RbPbSbCl6 (P312)

The starting structure is a calculated one from the Alexandria database (agm005090065).

Structure relaxed by r2SCAN in our DFT code. Also run on that structure: the hybrid HSE06 (VASP). Relaxed separately: PBEsol (our DFT code) and the machine-learned potential PET-OMat-S.

Computing times, on virtual CPUs of a shared AMD EPYC server
Method | k-points | One run
r2SCAN (our DFT code) | 4×4×4 | 47 s on 1 CPU
PBEsol (our DFT code) | 4×4×4 | 26 s on 1 CPU
MVS (VASP) | 4×4×4 | not given
mBJ (VASP) | 4×4×4 | not given
r2SCANh (VASP) | 2×2×2 | not given
HSE06 (VASP) | 2×2×2 | not given
PET-OMat-S | n/a | under 1 s on 1 CPU
One run is the wall time to compute the 9-atom cell from scratch, at fixed geometry with those k-points, plus any analysis of its bands, orbitals and charges, which differs between methods.

Spin-orbit coupling is left out of the properties listed below, though the crystal holds Pb and Sb.

Property | Method and value
Band gap (eV) | r2SCAN gives 3.31, HSE06 gives 3.84, PBEsol gives 2.94
Formation energy (eV/atom) | r2SCAN gives −1.409, PBEsol gives −1.266, PET-OMat-S gives −1.424
Volume per atom (Å³) | r2SCAN gives 35.73, PBEsol gives 35.06, PET-OMat-S gives 37.25
Bulk modulus (GPa) | PBEsol gives 12, PET-OMat-S gives 11
Harmonic-mean electron mass (m_e) | r2SCAN gives 0.813, PBEsol gives 0.751
Harmonic-mean hole mass (m_e) | r2SCAN gives 3.18, PBEsol gives 3.27

In r2SCAN the gap is direct; the valence edge is mainly Cl p and Sb s; the conduction edge is mainly Sb p and Pb p. mBJ in the program VASP disagrees on the harmonic-mean electron mass, giving 1.465 m_e. Local-orbital PBEsol+D3 in the program SIESTA disagrees on the harmonic-mean hole mass, giving 2.10 m_e.

At 0 K, r2SCAN finds it unstable, with imaginary vibration at the zone centre (down to 43i cm⁻¹).

Trigonal, P312 (No. 149), with a = 7.272 Å, c = 7.021 Å
Cl 6l (0.3803, 0.0240, 0.277)
Rb 1a (0, 0, 0)
Sb 1f (2/3, 1/3, 1/2)
Pb 1d (1/3, 2/3, 1/2)

Rb has 6 Cl at 3.32 Å; Sb has 6 Cl at 2.67 Å; Pb has 6 Cl at 2.90 Å.